Relaxed structures: ZnO

Films of ZnO with (110) faces were cut to different thicknesses. Each has the bulk's composition, and bare surfaces. The in-plane lattice was held at the bulk's, and all atoms relaxed.

The (110) surface of ZnO (Fm-3m), 6.0 Å film, relaxed in PBEsol (VASP):
8
Lattice="3.0221 0 0 0 4.2739 0 0 0 17.5337" pbc="T T F"
O 1.511 0.001 6.547
Zn 1.511 2.137 6.648
Zn 0 0.001 7.861
O 0 2.138 7.974
O 1.511 0.001 9.559
Zn 1.511 2.138 9.672
Zn 0 0.001 10.886
O 0 2.138 10.986

The (110) surface of ZnO (Fm-3m), 7.6 Å film, relaxed in PBEsol (VASP):
10
Lattice="3.0221 0 0 0 4.2739 0 0 0 19.045" pbc="T T F"
O 1.511 0.001 6.562
Zn 1.511 2.138 6.611
Zn 0 0.001 7.932
O 0 2.138 7.988
O 1.511 0.001 9.522
Zn 1.511 2.138 9.522
Zn 0 0.001 11.113
O 0 2.138 11.057
Zn 1.511 2.138 12.434
O 1.511 0.001 12.483

The (110) surface of ZnO (Fm-3m), 9.1 Å film, relaxed in PBEsol (VASP):
12
Lattice="3.0221 0 0 0 4.2739 0 0 0 20.5562" pbc="T T F"
O 1.511 0.001 6.553
Zn 1.511 2.138 6.624
Zn 0 0.001 7.895
O 0 2.138 7.98
O 1.511 0.001 9.536
Zn 1.511 2.138 9.581
Zn 0 0.001 10.975
O 0 2.138 11.02
O 1.511 0.001 12.576
Zn 1.511 2.138 12.661
Zn 0 0.001 13.932
O 0 2.138 14.003

The (110) surface of ZnO (Fm-3m), 10.6 Å film, relaxed in PBEsol (VASP):
14
Lattice="3.0221 0 0 0 4.2739 0 0 0 22.0675" pbc="T T F"
O 1.511 0.001 6.558
Zn 1.511 2.138 6.617
Zn 0 0.001 7.913
O 0 2.138 7.983
O 1.511 0.001 9.533
Zn 1.511 2.138 9.55
Zn 0 0.001 11.034
O 0 2.138 11.034
O 1.511 0.001 12.534
Zn 1.511 2.138 12.518
O 0 2.138 14.084
Zn 0 0.001 14.154
O 1.511 0.001 15.51
Zn 1.511 2.138 15.451
